Relaxed structures: InAs

The amount of Mn in InAs was varied, by putting it in place of one In atom in cells of 32, 16 and 8 atoms. In each cell the atoms and the lattice relaxed.

InAs (F-43m), relaxed in BEEF-vdW (VASP):
{"group": "F-43m", "cell": {"a": 6.232}, "sites": [["As", "4d", 0.25, 0.25, 0.75], ["In", "4a", 0, 0, 0]]}

Mn substituting for In in InAs (F-43m), 6.25% Mn, spin-polarized, relaxed in r2SCAN (VASP):
{"group": "I-43m", "cell": {"a": 12.163}, "sites": [["As", "8c", 0.119, 0.119, 0.881], ["As", "24g", 0.1253, 0.1253, 0.3744], ["In", "6b", 0, 0, 0.5], ["In", "24g", 0.0016, 0.2481, 0.7519], ["Mn", "2a", 0, 0, 0]]}

Mn substituting for In in InAs (F-43m), 6.25% Mn, spin-polarized, relaxed in PBEsol (GPAW):
{"group": "I-43m", "cell": {"a": 12.089}, "sites": [["As", "8c", 0.1162, 0.1162, 0.8838], ["As", "24g", 0.1256, 0.3744, 0.6256], ["In", "6b", 0, 0, 0.5], ["In", "24g", 0.0016, 0.2475, 0.7525], ["Mn", "2a", 0, 0, 0]]}

Mn substituting for In in InAs (F-43m), 6.25% Mn, spin-polarized, relaxed in BEEF-vdW (VASP):
{"group": "I-43m", "cell": {"a": 12.404}, "sites": [["As", "8c", 0.117, 0.117, 0.883], ["As", "24g", 0.1256, 0.3744, 0.6256], ["In", "6b", 0, 0, 0.5], ["In", "24g", 0.0015, 0.2476, 0.7524], ["Mn", "2a", 0, 0, 0]]}

Mn substituting for In in InAs (F-43m), 12.5% Mn, spin-polarized, relaxed in r2SCAN (VASP):
{"group": "F-43m", "cell": {"a": 12.123}, "sites": [["As", "16e", 0.12, 0.12, 0.88], ["As", "16e", 0.1252, 0.1252, 0.3748], ["In", "4b", 0, 0, 0.5], ["In", "24g", 0.002, 0.25, 0.75], ["Mn", "4a", 0, 0, 0]]}

Mn substituting for In in InAs (F-43m), 12.5% Mn, spin-polarized, relaxed in PBEsol (GPAW):
{"group": "F-43m", "cell": {"a": 12.03}, "sites": [["As", "16e", 0.118, 0.118, 0.882], ["As", "16e", 0.1252, 0.1252, 0.3748], ["In", "4b", 0, 0, 0.5], ["In", "24g", 0.0022, 0.25, 0.75], ["Mn", "4a", 0, 0, 0]]}

Mn substituting for In in InAs (F-43m), 12.5% Mn, spin-polarized, relaxed in BEEF-vdW (VASP):
{"group": "F-43m", "cell": {"a": 12.342}, "sites": [["As", "16e", 0.1187, 0.1187, 0.8813], ["As", "16e", 0.1252, 0.1252, 0.3748], ["In", "4b", 0, 0, 0.5], ["In", "24g", 0.0019, 0.25, 0.75], ["Mn", "4a", 0, 0, 0]]}

Mn substituting for In in InAs (F-43m), 25% Mn, spin-polarized, relaxed in r2SCAN (VASP):
{"group": "P-43m", "cell": {"a": 6.013}, "sites": [["As", "4e", 0.2402, 0.2402, 0.7598], ["In", "3c", 0, 0.5, 0.5], ["Mn", "1a", 0, 0, 0]]}

Mn substituting for In in InAs (F-43m), 25% Mn, spin-polarized, relaxed in PBEsol (GPAW):
{"group": "P-43m", "cell": {"a": 5.952}, "sites": [["As", "4e", 0.2362, 0.2362, 0.7638], ["In", "3c", 0, 0.5, 0.5], ["Mn", "1a", 0, 0, 0]]}

Mn substituting for In in InAs (F-43m), 25% Mn, spin-polarized, relaxed in LDA (Quantum ESPRESSO):
{"group": "P-43m", "cell": {"a": 5.887}, "sites": [["As", "4e", 0.2348, 0.2348, 0.7652], ["In", "3c", 0, 0.5, 0.5], ["Mn", "1a", 0, 0, 0]]}

Mn substituting for In in InAs (F-43m), 25% Mn, spin-polarized, relaxed in BEEF-vdW (VASP):
{"group": "P-43m", "cell": {"a": 6.107}, "sites": [["As", "4e", 0.2376, 0.2376, 0.7624], ["In", "3c", 0, 0.5, 0.5], ["Mn", "1a", 0, 0, 0]]}
